Relaxed structures: Hf2GaSi2

In Hf2GaSi2, a fraction x of the Hf atoms was replaced by Ti. Every composition used one cell of 10 atoms with 4 of these sites, and the atoms and the lattice relaxed.

Hf2GaSi2 (C2/m), relaxed in r2SCAN (VASP) (doubtful):
{"group": "C2/m", "cell": {"a": 8.525, "b": 5.798, "c": 3.759, "beta": 116.15}, "sites": [["Ga", "2c", 0, 0, 0.5], ["Hf", "4i", 0.2163, 0.5, 0.7162], ["Si", "4g", 0, 0.2961, 0]]}

Hf2GaSi2 (C2/m), relaxed in PBEsol (VASP):
{"group": "C2/m", "cell": {"a": 8.489, "b": 5.777, "c": 3.745, "beta": 116.16}, "sites": [["Ga", "2c", 0, 0, 0.5], ["Hf", "4i", 0.2163, 0.5, 0.7161], ["Si", "4g", 0, 0.2956, 0]]}

Hf2GaSi2 (C2/m), relaxed in BEEF-vdW (VASP):
{"group": "C2/m", "cell": {"a": 8.561, "b": 5.843, "c": 3.782, "beta": 116.2}, "sites": [["Ga", "2c", 0, 0, 0.5], ["Hf", "4i", 0.2165, 0.5, 0.7164], ["Si", "4g", 0, 0.2969, 0]]}

Hf3TiGa2Si4 (Cm), relaxed in PBEsol (VASP):
{"group": "Cm", "cell": {"a": 8.408, "b": 5.731, "c": 7.455, "beta": 116.31}, "sites": [["Ga", "2a", 0.0039, 0, 0.2498], ["Ga", "2a", 0.0049, 0, 0.7548], ["Hf", "2a", 0.2145, 0.5, 0.8574], ["Hf", "2a", 0.2157, 0.5, 0.3577], ["Hf", "2a", 0.284, 0, 0.6427], ["Si", "4b", 0.4967, 0.204, 0.4951], ["Si", "4b", 0.4998, 0.2053, 0.003], ["Ti", "2a", 0.2839, 0, 0.1415]]}

Hf3TiGa2Si4 (Cm), relaxed in BEEF-vdW (VASP):
{"group": "Cm", "cell": {"a": 8.482, "b": 5.792, "c": 7.529, "beta": 116.35}, "sites": [["Ga", "2a", 0.0038, 0, 0.2495], ["Ga", "2a", 0.005, 0, 0.7551], ["Hf", "2a", 0.2148, 0.5, 0.8575], ["Hf", "2a", 0.2159, 0.5, 0.3579], ["Hf", "2a", 0.2838, 0, 0.6426], ["Si", "4b", 0.4967, 0.2028, 0.495], ["Si", "4b", 0.4998, 0.2041, 0.003], ["Ti", "2a", 0.2838, 0, 0.1413]]}

HfTiGaSi2 (Cm), relaxed in r2SCAN (VASP):
{"group": "Cm", "cell": {"a": 8.366, "b": 5.688, "c": 3.727, "beta": 116.43}, "sites": [["Ga", "2a", 0.491, 0.5, 0.491], ["Hf", "2a", 0.2866, 0, 0.2867], ["Si", "4b", 0.0035, 0.2949, 0.0034], ["Ti", "2a", 0.2155, 0.5, 0.7154]]}

HfTiGaSi2 (Cm), relaxed in PBEsol (VASP):
{"group": "Cm", "cell": {"a": 8.316, "b": 5.682, "c": 3.708, "beta": 116.46}, "sites": [["Ga", "2a", 0.4901, 0.5, 0.4901], ["Hf", "2a", 0.2865, 0, 0.2867], ["Si", "4b", 0.0037, 0.2949, 0.0037], ["Ti", "2a", 0.2159, 0.5, 0.7158]]}

HfTiGaSi2 (Cm), relaxed in BEEF-vdW (VASP):
{"group": "Cm", "cell": {"a": 8.39, "b": 5.739, "c": 3.745, "beta": 116.49}, "sites": [["Ga", "2a", 0.4897, 0.5, 0.4899], ["Hf", "2a", 0.2863, 0, 0.2863], ["Si", "4b", 0.0039, 0.296, 0.0039], ["Ti", "2a", 0.2161, 0.5, 0.716]]}

HfTi3Ga2Si4 (Cm), relaxed in PBEsol (VASP):
{"group": "Cm", "cell": {"a": 8.212, "b": 5.627, "c": 7.387, "beta": 116.75}, "sites": [["Ga", "2a", 0.493, 0.5, 0.7447], ["Ga", "2a", 0.4955, 0.5, 0.2498], ["Hf", "2a", 0.287, 0, 0.1445], ["Si", "4b", 0.0048, 0.2937, 0.5058], ["Si", "4b", 0.4993, 0.2049, 0.9959], ["Ti", "2a", 0.2144, 0.5, 0.3566], ["Ti", "2a", 0.2151, 0.5, 0.8581], ["Ti", "2a", 0.2867, 0, 0.6427]]}

HfTi3Ga2Si4 (Cm), relaxed in BEEF-vdW (VASP):
{"group": "Cm", "cell": {"a": 8.284, "b": 5.68, "c": 7.462, "beta": 116.79}, "sites": [["Ga", "2a", 0.4926, 0.5, 0.7444], ["Ga", "2a", 0.4958, 0.5, 0.2501], ["Hf", "2a", 0.2868, 0, 0.1444], ["Si", "4b", 0.005, 0.2949, 0.506], ["Si", "4b", 0.4993, 0.2038, 0.9959], ["Ti", "2a", 0.2147, 0.5, 0.3565], ["Ti", "2a", 0.2152, 0.5, 0.8584], ["Ti", "2a", 0.2863, 0, 0.6424]]}

Ti2GaSi2 (C2/m), relaxed in r2SCAN (VASP) (doubtful):
{"group": "C2/m", "cell": {"a": 8.155, "b": 5.571, "c": 3.699, "beta": 116.96}, "sites": [["Ga", "2c", 0, 0, 0.5], ["Si", "4g", 0, 0.2935, 0], ["Ti", "4i", 0.2126, 0.5, 0.7125]]}

Ti2GaSi2 (started in C2/m), relaxed in PBEsol (VASP):
{"group": "Immm", "cell": {"a": 3.677, "b": 5.568, "c": 7.211}, "sites": [["Ga", "2b", 0, 0.5, 0.5], ["Si", "4g", 0, 0.2937, 0], ["Ti", "4i", 0, 0, 0.2872]]}

Ti2GaSi2 (C2/m), relaxed in BEEF-vdW (VASP):
{"group": "C2/m", "cell": {"a": 8.163, "b": 5.619, "c": 3.714, "beta": 117.05}, "sites": [["Ga", "2c", 0, 0, 0.5], ["Si", "4g", 0, 0.2948, 0], ["Ti", "4i", 0.2132, 0.5, 0.7132]]}
